Relaxed structures: CaPbF4

In CaPbF4, every Pb atom was replaced by Ge or Sn. Each began in the structure of CaPbF4, and the atoms and the lattice relaxed within its symmetry.

CaPbF4 (P4/nmm), unstable to distortion according to a learned potential, relaxed in PBE+D3(BJ) (Quantum ESPRESSO):
{"group": "P4/nmm", "origin": 2, "cell": {"a": 4.446, "c": 9.664}, "sites": [["Ca", "2c", 0.25, 0.25, 0.5901], ["F", "2b", 0.25, 0.75, 0.5], ["F", "2c", 0.25, 0.25, 0.3534], ["F", "4f", 0.25, 0.75, 0.1973], ["Pb", "2c", 0.25, 0.25, 0.1253]]}

CaSnF4 (P4/nmm), unstable to distortion according to a learned potential, relaxed in PBE+D3(BJ) (Quantum ESPRESSO):
{"group": "P4/nmm", "origin": 2, "cell": {"a": 4.283, "c": 9.919}, "sites": [["Ca", "2c", 0.25, 0.25, 0.5991], ["F", "2b", 0.25, 0.75, 0.5], ["F", "2c", 0.25, 0.25, 0.3483], ["F", "4f", 0.25, 0.75, 0.2072], ["Sn", "2c", 0.25, 0.25, 0.1363]]}

CaSnF4 (P4/nmm), held on the lattice of CaPbF4, relaxed in PBE+D3(BJ) (Quantum ESPRESSO):
{"group": "P4/nmm", "origin": 2, "cell": {"a": 4.445, "c": 9.666}, "sites": [["Ca", "2c", 0.25, 0.25, 0.5944], ["F", "2b", 0.25, 0.75, 0.5], ["F", "2c", 0.25, 0.25, 0.3528], ["F", "4f", 0.25, 0.75, 0.203], ["Sn", "2c", 0.25, 0.25, 0.1373]]}
